Relaxed structures: Cu3Sn

Films of Cu3Sn with (100) faces were cut to different thicknesses. Each has the bulk's composition, and bare surfaces. The in-plane lattice was held at the bulk's, and all atoms relaxed.

Cu3Sn (Pmmn), relaxed in PBE (GPAW):
{"group": "Pmmn", "origin": 2, "cell": {"a": 4.341, "b": 5.55, "c": 4.87}, "sites": [["Cu", "2b", 0.25, 0.75, 0.2987], ["Cu", "4e", 0.25, 0.003, 0.8453], ["Sn", "2a", 0.25, 0.25, 0.3437]]}

Cu3Sn (Pmmn), relaxed in PBEsol (SIESTA):
{"group": "Pmmn", "origin": 2, "cell": {"a": 4.25, "b": 5.455, "c": 4.842}, "sites": [["Cu", "2b", 0.25, 0.75, 0.2881], ["Cu", "4e", 0.25, 0.0046, 0.8487], ["Sn", "2a", 0.25, 0.25, 0.3491]]}

The (100) surface of Cu3Sn (Pmmn), 4.3 Å film, relaxed in PBE (GPAW):
8
Lattice="5.55 0 0 0 4.8691 0 0 0 15.1667" pbc="T T F"
Sn 0 3.254 6.237
Cu 1.448 0.809 6.588
Cu 4.102 0.809 6.588
Cu 2.775 3.249 6.572
Cu 0 1.62 8.595
Cu 1.327 4.06 8.578
Cu 4.223 4.06 8.578
Sn 2.775 1.615 8.93

The (100) surface of Cu3Sn (Pmmn), 4.3 Å film, relaxed in PBEsol (SIESTA):
8
Lattice="5.4532 0 0 0 4.8421 0 0 0 15.1667" pbc="T T F"
Sn 0 3.212 6.189
Cu 1.429 0.787 6.624
Cu 4.024 0.787 6.624
Cu 2.727 3.224 6.613
Cu 1.297 4.055 8.543
Cu 4.156 4.055 8.543
Cu 0 1.619 8.553
Sn 2.727 1.63 8.978

The (100) surface of Cu3Sn (Pmmn), 6.5 Å film, relaxed in PBE (GPAW):
12
Lattice="5.55 0 0 0 4.8691 0 0 0 17.3333" pbc="T T F"
Sn 0 3.183 6.252
Cu 1.345 0.746 6.55
Cu 4.205 0.746 6.55
Cu 2.775 3.419 6.569
Cu 0 1.626 8.667
Sn 2.775 1.642 8.667
Cu 1.281 4.068 8.667
Cu 4.269 4.068 8.667
Cu 1.345 0.746 10.783
Cu 4.205 0.746 10.783
Cu 2.775 3.419 10.764
Sn 0 3.183 11.082

The (100) surface of Cu3Sn (Pmmn), 6.5 Å film, relaxed in PBEsol (SIESTA):
12
Lattice="5.4532 0 0 0 4.8421 0 0 0 17.3333" pbc="T T F"
Sn 0 3.143 6.272
Cu 1.316 0.726 6.594
Cu 4.137 0.726 6.594
Cu 2.727 3.44 6.623
Cu 0 1.587 8.667
Sn 2.727 1.654 8.667
Cu 1.257 4.064 8.667
Cu 4.196 4.064 8.667
Cu 1.316 0.726 10.74
Cu 4.137 0.726 10.74
Cu 2.727 3.44 10.711
Sn 0 3.143 11.061

The (100) surface of Cu3Sn (Pmmn), 8.7 Å film, relaxed in PBE (GPAW):
16
Lattice="5.55 0 0 0 4.8691 0 0 0 19.5" pbc="T T F"
Sn 0 3.21 6.299
Cu 1.329 0.756 6.533
Cu 4.221 0.756 6.533
Cu 2.775 3.469 6.565
Sn 2.775 1.655 8.582
Cu 0 1.558 8.695
Cu 1.317 4.083 8.688
Cu 4.233 4.083 8.688
Cu 1.458 0.786 10.812
Cu 4.092 0.786 10.812
Cu 2.775 3.311 10.805
Sn 0 3.214 10.918
Cu 0 1.4 12.935
Cu 1.446 4.113 12.967
Cu 4.104 4.113 12.967
Sn 2.775 1.659 13.201

The (100) surface of Cu3Sn (Pmmn), 8.7 Å film, relaxed in PBEsol (SIESTA):
16
Lattice="5.4532 0 0 0 4.8421 0 0 0 19.5" pbc="T T F"
Sn 0 3.177 6.342
Cu 1.335 0.75 6.598
Cu 4.119 0.75 6.598
Cu 2.727 3.443 6.621
Cu 0 1.475 8.694
Sn 2.727 1.682 8.652
Cu 1.318 4.087 8.687
Cu 4.136 4.087 8.687
Cu 1.409 0.755 10.813
Cu 4.044 0.755 10.813
Sn 0 3.16 10.848
Cu 2.727 3.367 10.806
Cu 0 1.399 12.879
Cu 1.392 4.092 12.902
Cu 4.061 4.092 12.902
Sn 2.727 1.665 13.158
